Relaxed structures: Y3CdAlS7

Biaxial strain was applied to Y3CdAlS7 in the (0001) plane. Positive strain is tensile. The atoms and the rest of the lattice relaxed, so that the only stress is the imposed one.

Y3CdAlS7 (P63), -0.75% biaxial strain in the (0001) plane, relaxed in PBEsol (VASP):
{"group": "P6_3", "cell": {"a": 9.498, "c": 6.226}, "sites": [["Al", "2b", "1/3", "2/3", 0.158], ["Cd", "2a", 0, 0, 0.0462], ["S", "2b", "1/3", "2/3", 0.5203], ["S", "6c", 0.0886, 0.566, 0.9995], ["S", "6c", 0.1155, 0.2624, 0.3148], ["Y", "6c", 0.1585, 0.3814, 0.7326]]}

Y3CdAlS7 (P63), +0.75% biaxial strain in the (0001) plane, relaxed in PBEsol (VASP):
{"group": "P6_3", "cell": {"a": 9.641, "c": 6.136}, "sites": [["Al", "2b", "1/3", "2/3", 0.1578], ["Cd", "2a", 0, 0, 0.0441], ["S", "2b", "1/3", "2/3", 0.5243], ["S", "6c", 0.0916, 0.5717, 0.9988], ["S", "6c", 0.1129, 0.2611, 0.3128], ["Y", "6c", 0.1531, 0.3811, 0.7347]]}

Y3CdAlS7 (P63), +1.5% biaxial strain in the (0001) plane, relaxed in PBEsol (VASP):
{"group": "P6_3", "cell": {"a": 9.713, "c": 6.088}, "sites": [["Al", "2b", "1/3", "2/3", 0.1577], ["Cd", "2a", 0, 0, 0.0427], ["S", "2b", "1/3", "2/3", 0.5265], ["S", "6c", 0.093, 0.5743, 0.9986], ["S", "6c", 0.1118, 0.2606, 0.3114], ["Y", "6c", 0.1506, 0.381, 0.736]]}

Y3CdAlS7 (P63), +1.5% biaxial strain in the (0001) plane, other dimensions held, relaxed in PBEsol (VASP):
{"group": "P6_3", "cell": {"a": 9.713, "c": 6.181}, "sites": [["Al", "2b", "1/3", "2/3", 0.1561], ["Cd", "2a", 0, 0, 0.0475], ["S", "2b", "1/3", "2/3", 0.5219], ["S", "6c", 0.0935, 0.5743, 0.9963], ["S", "6c", 0.1132, 0.2594, 0.317], ["Y", "6c", 0.1518, 0.3818, 0.7331]]}
